Relaxed structures: CoNiSb6

Biaxial strain was applied to CoNiSb6 in the (001) plane. Positive strain is tensile. Indices refer to the conventional cell of the ordered crystal (C2/m). On the cubic axes of the simpler crystal in which Co and Ni aren't told apart, (001) is of the type {110}. The atoms and the rest of the lattice relaxed, so that the only stress is the imposed one.

CoNiSb6 (C2/m), relaxed in PBE (VASP):
{"group": "C2/m", "cell": {"a": 12.954, "b": 9.179, "c": 9.182, "beta": 134.85}, "sites": [["Co", "4f", 0.25, 0.25, 0.5], ["Ni", "4e", 0.25, 0.25, 0], ["Sb", "4i", 0.1619, 0.5, 0.8215], ["Sb", "4i", 0.1682, 0.5, 0.5093], ["Sb", "8j", 0.0026, 0.1594, 0.3375], ["Sb", "8j", 0.1594, 0.3347, 0.1624]]}

CoNiSb6 (C2/m), relaxed in PBEsol (SIESTA):
{"group": "C2/m", "cell": {"a": 12.878, "b": 9.113, "c": 9.121, "beta": 134.89}, "sites": [["Co", "4f", 0.25, 0.25, 0.5], ["Ni", "4e", 0.25, 0.25, 0], ["Sb", "4i", 0.1586, 0, 0.4896], ["Sb", "4i", 0.1593, 0, 0.8218], ["Sb", "8j", 0.0027, 0.3341, 0.1617], ["Sb", "8j", 0.1657, 0.3409, 0.6633]]}

CoNiSb6 (C2/m), -2% biaxial strain in the (001) plane, relaxed in PBE (VASP):
{"group": "C2/m", "cell": {"a": 12.695, "b": 8.995, "c": 9.159, "beta": 133.83}, "sites": [["Co", "4f", 0.25, 0.25, 0.5], ["Ni", "4e", 0.25, 0.25, 0], ["Sb", "4i", 0.1619, 0.5, 0.8217], ["Sb", "4i", 0.1671, 0.5, 0.51], ["Sb", "8j", 0.0013, 0.1604, 0.3369], ["Sb", "8j", 0.159, 0.3331, 0.1639]]}

CoNiSb6 (C2/m), -2% biaxial strain in the (001) plane, relaxed in PBEsol (SIESTA):
{"group": "C2/m", "cell": {"a": 12.62, "b": 8.931, "c": 9.102, "beta": 133.88}, "sites": [["Co", "4f", 0.25, 0.25, 0.5], ["Ni", "4e", 0.25, 0.25, 0], ["Sb", "4i", 0.1622, 0.5, 0.8219], ["Sb", "4i", 0.1678, 0.5, 0.5111], ["Sb", "8j", 0.001, 0.1601, 0.3361], ["Sb", "8j", 0.1586, 0.3327, 0.1635]]}

CoNiSb6 (C2/m), -1% biaxial strain in the (001) plane, relaxed in PBE (VASP):
{"group": "C2/m", "cell": {"a": 12.825, "b": 9.087, "c": 9.17, "beta": 134.35}, "sites": [["Co", "4f", 0.25, 0.25, 0.5], ["Ni", "4e", 0.25, 0.25, 0], ["Sb", "4i", 0.1619, 0.5, 0.8216], ["Sb", "4i", 0.1677, 0.5, 0.5097], ["Sb", "8j", 0.002, 0.1599, 0.3372], ["Sb", "8j", 0.1592, 0.3339, 0.1632]]}

CoNiSb6 (C2/m), -1% biaxial strain in the (001) plane, relaxed in PBEsol (SIESTA):
{"group": "C2/m", "cell": {"a": 12.749, "b": 9.023, "c": 9.111, "beta": 134.39}, "sites": [["Co", "4f", 0.25, 0.25, 0.5], ["Ni", "4e", 0.25, 0.25, 0], ["Sb", "4i", 0.1577, 0, 0.4893], ["Sb", "4i", 0.1594, 0, 0.8219], ["Sb", "8j", 0.0038, 0.3335, 0.1626], ["Sb", "8j", 0.1653, 0.3404, 0.6636]]}

CoNiSb6 (C2/m), +1% biaxial strain in the (001) plane, relaxed in PBE (VASP):
{"group": "C2/m", "cell": {"a": 12.924, "b": 9.27, "c": 9.194, "beta": 134.64}, "sites": [["Co", "4e", 0.25, 0.25, 0], ["Ni", "4f", 0.25, 0.25, 0.5], ["Sb", "4i", 0.1619, 0.5, 0.5025], ["Sb", "4i", 0.1688, 0.5, 0.8285], ["Sb", "8j", 0.0032, 0.1588, 0.6686], ["Sb", "8j", 0.1595, 0.3354, 0.1573]]}

CoNiSb6 (C2/m), +1% biaxial strain in the (001) plane, relaxed in PBEsol (SIESTA):
{"group": "C2/m", "cell": {"a": 12.826, "b": 9.205, "c": 9.132, "beta": 134.59}, "sites": [["Co", "4e", 0.25, 0.25, 0], ["Ni", "4f", 0.25, 0.25, 0.5], ["Sb", "4i", 0.1591, 0, 0.4966], ["Sb", "4i", 0.1595, 0, 0.8292], ["Sb", "8j", 0.0017, 0.3348, 0.8425], ["Sb", "8j", 0.166, 0.3414, 0.669]]}

CoNiSb6 (C2/m), +2% biaxial strain in the (001) plane, relaxed in PBE (VASP):
{"group": "C2/m", "cell": {"a": 12.83, "b": 9.362, "c": 9.207, "beta": 134.14}, "sites": [["Co", "4e", 0.25, 0.25, 0], ["Ni", "4f", 0.25, 0.25, 0.5], ["Sb", "4i", 0.1618, 0.5, 0.5025], ["Sb", "4i", 0.1693, 0.5, 0.8298], ["Sb", "8j", 0.0038, 0.1583, 0.6696], ["Sb", "8j", 0.1595, 0.3361, 0.1582]]}

CoNiSb6 (C2/m), +2% biaxial strain in the (001) plane, relaxed in PBEsol (SIESTA):
{"group": "C2/m", "cell": {"a": 12.731, "b": 9.296, "c": 9.146, "beta": 134.1}, "sites": [["Co", "4e", 0.25, 0.25, 0], ["Ni", "4f", 0.25, 0.25, 0.5], ["Sb", "4i", 0.1589, 0, 0.4966], ["Sb", "4i", 0.1603, 0, 0.8307], ["Sb", "8j", 0.0007, 0.3355, 0.8415], ["Sb", "8j", 0.1664, 0.3419, 0.67]]}

CoNiSb6 (C2/m), +2% biaxial strain in the (001) plane, other dimensions held, relaxed in PBE (VASP):
{"group": "C2/m", "cell": {"a": 13.019, "b": 9.362, "c": 9.274, "beta": 134.57}, "sites": [["Co", "4e", 0.25, 0.25, 0], ["Ni", "4f", 0.25, 0.25, 0.5], ["Sb", "4i", 0.1617, 0.5, 0.5023], ["Sb", "4i", 0.1685, 0.5, 0.8283], ["Sb", "8j", 0.0034, 0.1588, 0.6687], ["Sb", "8j", 0.1595, 0.3357, 0.1573]]}

CoNiSb6 (C2/m), +2% biaxial strain in the (001) plane, other dimensions held, relaxed in PBEsol (SIESTA):
{"group": "C2/m", "cell": {"a": 12.924, "b": 9.296, "c": 9.212, "beta": 134.53}, "sites": [["Co", "4e", 0.25, 0.25, 0], ["Ni", "4f", 0.25, 0.25, 0.5], ["Sb", "4i", 0.1591, 0, 0.4967], ["Sb", "4i", 0.1596, 0, 0.8291], ["Sb", "8j", 0.0018, 0.335, 0.8426], ["Sb", "8j", 0.1659, 0.3413, 0.6691]]}
